Relaxed structures: La3CuSnSe7

In La3CuSnSe7, every Sn atom was replaced by Ti, Hf or Pb. Each began in the structure of La3CuSnSe7, and the atoms and the lattice relaxed within its symmetry.

La3CuTiSe7 (P63), relaxed in PBEsol (VASP):
{"group": "P6_3", "cell": {"a": 10.641, "c": 6.07}, "sites": [["Cu", "2a", 0, 0, 0.0233], ["La", "6c", 0.1317, 0.7746, 0.0019], ["Se", "2b", "1/3", "2/3", 0.8028], ["Se", "6c", 0.0927, 0.8399, 0.5125], ["Se", "6c", 0.0953, 0.5181, 0.273], ["Ti", "2b", "1/3", "2/3", 0.4145]]}

La3CuHfSe7 (P63), relaxed in PBEsol (VASP) (doubtful: it relaxed to a cell whose proportions differ from the given one's by over 8%):
{"group": "P6_3", "cell": {"a": 10.646, "c": 6.206}, "sites": [["Cu", "2a", 0, 0, 0.0266], ["Hf", "2b", "1/3", "2/3", 0.4202], ["La", "6c", 0.132, 0.7759, 0.0004], ["Se", "2b", "1/3", "2/3", 0.8196], ["Se", "6c", 0.0871, 0.5136, 0.2634], ["Se", "6c", 0.0945, 0.8407, 0.515]]}

La3CuPbSe7 (P63), relaxed in PBEsol (VASP):
{"group": "P6_3", "cell": {"a": 10.672, "c": 6.241}, "sites": [["Cu", "2a", 0, 0, 0.0285], ["La", "6c", 0.1358, 0.7808, 0.0033], ["Pb", "2b", "1/3", "2/3", 0.4277], ["Se", "2b", "1/3", "2/3", 0.8422], ["Se", "6c", 0.0753, 0.5079, 0.246], ["Se", "6c", 0.0986, 0.8444, 0.5189]]}
